Relaxed structures: MoBr4

A uniaxial stress strained MoBr4 along [001]. Positive strain is tensile. The atoms and the rest of the lattice relaxed, so that the only stress is the imposed one.

MoBr4 (C2/m), spin-polarized, relaxed in r2SCAN+rVV10:
{"group": "C2/m", "cell": {"a": 12.192, "b": 6.929, "c": 8.613, "beta": 131.68}, "sites": [["Br", "4i", 0.189, 0.5, 0.1544], ["Br", "4i", 0.2215, 0, 0.1812], ["Br", "8j", 0.0333, 0.2401, 0.3136], ["Mo", "4g", 0, 0.2101, 0]]}

MoBr4 (C2/m), spin-polarized, relaxed in rVV10:
{"group": "C2/m", "cell": {"a": 12.179, "b": 7.026, "c": 8.627, "beta": 131.66}, "sites": [["Br", "4i", 0.1924, 0.5, 0.1576], ["Br", "4i", 0.2253, 0, 0.1845], ["Br", "8j", 0.033, 0.2403, 0.3169], ["Mo", "4g", 0, 0.2104, 0]]}

MoBr4 (C2/m), -0.8% uniaxial strain along [001], spin-polarized, relaxed in r2SCAN+rVV10:
{"group": "C2/m", "cell": {"a": 12.19, "b": 6.93, "c": 8.538, "beta": 131.29}, "sites": [["Br", "4i", 0.188, 0.5, 0.1545], ["Br", "4i", 0.2203, 0, 0.1809], ["Br", "8j", 0.0319, 0.2402, 0.3149], ["Mo", "4g", 0, 0.2101, 0]]}

MoBr4 (C2/m), -0.8% uniaxial strain along [001], spin-polarized, relaxed in rVV10:
{"group": "C2/m", "cell": {"a": 12.183, "b": 7.03, "c": 8.558, "beta": 131.31}, "sites": [["Br", "4i", 0.1911, 0.5, 0.1576], ["Br", "4i", 0.2238, 0, 0.1842], ["Br", "8j", 0.0319, 0.2399, 0.3183], ["Mo", "4g", 0, 0.2102, 0]]}

MoBr4 (C2/m), +0.8% uniaxial strain along [001], spin-polarized, relaxed in r2SCAN+rVV10:
{"group": "C2/m", "cell": {"a": 12.195, "b": 6.928, "c": 8.675, "beta": 132.02}, "sites": [["Br", "4i", 0.1898, 0.5, 0.1544], ["Br", "4i", 0.2226, 0, 0.1814], ["Br", "8j", 0.0346, 0.2401, 0.3126], ["Mo", "4g", 0, 0.2101, 0]]}

MoBr4 (C2/m), +0.8% uniaxial strain along [001], spin-polarized, relaxed in rVV10:
{"group": "C2/m", "cell": {"a": 12.178, "b": 7.026, "c": 8.696, "beta": 132.03}, "sites": [["Br", "4i", 0.1935, 0.5, 0.1576], ["Br", "4i", 0.2265, 0, 0.1847], ["Br", "8j", 0.0344, 0.2403, 0.3158], ["Mo", "4g", 0, 0.2105, 0]]}

MoBr4 (C2/m), +1.6% uniaxial strain along [001], spin-polarized, relaxed in r2SCAN+rVV10:
{"group": "C2/m", "cell": {"a": 12.203, "b": 6.926, "c": 8.744, "beta": 132.39}, "sites": [["Br", "4i", 0.1909, 0.5, 0.1549], ["Br", "4i", 0.2239, 0, 0.1816], ["Br", "8j", 0.0358, 0.24, 0.3115], ["Mo", "4g", 0, 0.2102, 0]]}

MoBr4 (C2/m), +1.6% uniaxial strain along [001], spin-polarized, relaxed in rVV10:
{"group": "C2/m", "cell": {"a": 12.181, "b": 7.022, "c": 8.765, "beta": 132.4}, "sites": [["Br", "4i", 0.1948, 0.5, 0.1579], ["Br", "4i", 0.2279, 0, 0.1852], ["Br", "8j", 0.0356, 0.24, 0.3146], ["Mo", "4g", 0, 0.2106, 0]]}

MoBr4 (C2/m), +1.6% uniaxial strain along [001], other dimensions held, spin-polarized, relaxed in r2SCAN+rVV10:
{"group": "C2/m", "cell": {"a": 12.286, "b": 6.928, "c": 8.744, "beta": 132.09}, "sites": [["Br", "4i", 0.1889, 0.5, 0.1535], ["Br", "4i", 0.2214, 0, 0.1802], ["Br", "8j", 0.0347, 0.2402, 0.3106], ["Mo", "4g", 0, 0.2102, 0]]}

MoBr4 (C2/m), +1.6% uniaxial strain along [001], other dimensions held, spin-polarized, relaxed in rVV10:
{"group": "C2/m", "cell": {"a": 12.264, "b": 7.026, "c": 8.765, "beta": 132.11}, "sites": [["Br", "4i", 0.1927, 0.5, 0.1568], ["Br", "4i", 0.2255, 0, 0.1838], ["Br", "8j", 0.0343, 0.2404, 0.3137], ["Mo", "4g", 0, 0.2105, 0]]}
